Crystal record: Sc4AuCuAgCd (R3m)

Sc4AuCuAgCd was derived from Sc4AuAg2In (R-3m) by replacing In by Cd, then making a 1 + 1 superlattice of Ag and Cu (0001) planes (on the ordered crystal's own axes).

The geometry is from r2SCAN (our DFT code, 500 eV cutoff) under symmetry constraints. Values from the hybrid HSE06 (our DFT code), PBEsol (our DFT code) and the machine-learned potential SevenNet-0 follow a separate relaxation.

Computing times, on virtual CPUs of a shared AMD EPYC server
Method | k-points | One run
r2SCAN (our DFT code) | 9×9×9 | 2.7 min on 1 CPU
r2SCAN (VASP) | 9×9×9 | not given
PBEsol (our DFT code) | 9×9×9 | 1.7 min on 1 CPU
r2SCAN+D3(BJ) (our DFT code) | 9×9×9 | 79 s on 1 CPU
HSE06 (our DFT code) | 9×9×9 | 74 s on 16 CPUs
HSE12s (our DFT code) | 9×9×9 | 1.9 min on 16 CPUs
SevenNet-0 | n/a | under 1 s on 1 CPU
One run is the wall time to compute the 8-atom cell from scratch, at fixed geometry with those k-points, plus any analysis of its bands, orbitals and charges, which differs between methods.

HSE06 tends to make a metal's bands too wide and its moments too large, so a GGA is often nearer to measurement. The density of states is a broadened average over interpolated bands, and can be 20% or more from the value at the Fermi level itself.

The crystal is trigonal (R3m). Its primitive cell in POSCAR format:
Sc4AuCuAgCd
1.0
4.7969 0 0
-2.3984 4.1542 0
-2.3984 -1.3847 7.8386
Sc Cu Ag Cd Au
4 1 1 1 1
Direct
0.7516 0.8758 0.6275
0.2344 0.1172 0.3516
0.264 0.632 0.896
0.7485 0.3742 0.1227
0.5168 0.7584 0.2752
0.4906 0.2453 0.7358
0.0001 0.5 0.5001
0.9941 0.9971 0.9912

At 0 K, SevenNet-0 finds a vibration that is very soft or unstable.

Method | Formation energy (eV/atom) | Volume per atom (Å³) | Bulk modulus (GPa) | Density of states within 0.4 eV of E_F (states/eV per atom)
r2SCAN | −0.445 | 19.53 | n/a | 0.75
HSE06 | −0.443 | 19.81 | n/a | 0.55
PBEsol | −0.427 | 19.00 | n/a | 0.91
SevenNet-0 | −0.436 | 19.99 | 81 | n/a

It has no band gap in r2SCAN, and the states at the Fermi level are mainly Sc d. It has none in HSE06 or HSE12s either.